Crystal record: La5NiPb3 (P63/mcm)

The starting structure is Materials Project mp-542804.

VASP relaxed the atoms and the lattice in PBE, with PBE PAW potentials (Ni_pv, La, Pb_d), a 520 eV cutoff, Gaussian smearing of 0.1 eV and 3×3×4 k-points along the computed cell's own vectors. The spins are collinear and spin–orbit coupling is left out, so no moment has an orbital part. An atom's moment is the part within a sphere round it, so the atoms' moments needn't add up to the cell's.

Computing times, on virtual CPUs of a shared server
Method | k-points | Work | Runs | Total CPU time
PBE (VASP) | 3×3×4 | 1 cell of 18 atoms, relaxed | 4 | 5.6 h
A total includes any relaxation, mostly from another method's geometry, and further runs for band edges, spin states, other properties or references, whose cells and meshes can differ.

The PBE formation energy is against the pure elements, each relaxed by the same method, and has no fitted corrections. In a test on known compounds, such values lay typically 0.05 eV per atom from measured enthalpies, and over 0.18 in one case of ten. It doesn't show whether the crystal is stable against other compounds.

Net spin moment of the 18-atom cell: PBE gives 0.00 μB
Formation energy: PBE gives −0.547 eV/atom
Volume: PBE gives 32.21 Å³ per atom

In PBE the state given has no atom with a moment of 0.1 μB or more, and no gap or one of under 0.1 eV. Its spins started with sizes of 1.5 μB on Ni. The crystal was first relaxed from a start with parallel spins, and one other pattern of signs was then tried at that geometry. That ended with much the same moments as the first. An order that wasn't tried may lie lower. The relaxation kept the symmetry of the atoms and their starting spins. Any distortions of under 0.02 Å were then averaged out.

The crystal is hexagonal (P63/mcm). Its 18-atom cell in JSON:
{"lattice_angstrom": [[9.6611, 0.0, 0.0], [-4.8305, 8.3667, 0.0], [0.0, 0.0, 7.1726]], "species": ["Ni", "Ni", "La", "La", "La", "La", "La", "La", "La", "La", "La", "La", "Pb", "Pb", "Pb", "Pb", "Pb", "Pb"], "fractional": [[0.0, 0.0, 0.5], [0.0, 0.0, 0.0], [0.0, 0.7612, 0.75], [0.2388, 0.0, 0.25], [0.7612, 0.7612, 0.25], [0.2388, 0.2388, 0.75], [0.7612, 0.0, 0.75], [0.0, 0.2388, 0.25], [0.6667, 0.3333, 0.5], [0.3333, 0.6667, 0.0], [0.3333, 0.6667, 0.5], [0.6667, 0.3333, 0.0], [0.0, 0.4006, 0.75], [0.5994, 0.0, 0.25], [0.4006, 0.4006, 0.25], [0.5994, 0.5994, 0.75], [0.4006, 0.0, 0.75], [0.0, 0.5994, 0.25]]}

Spin moments in μB, in the same order of atoms:
PBE: 0.00 0.00 0.00 0.00 0.00 0.00 0.00 0.00 0.00 0.00 0.00 0.00 0.00 0.00 0.00 0.00 0.00 0.00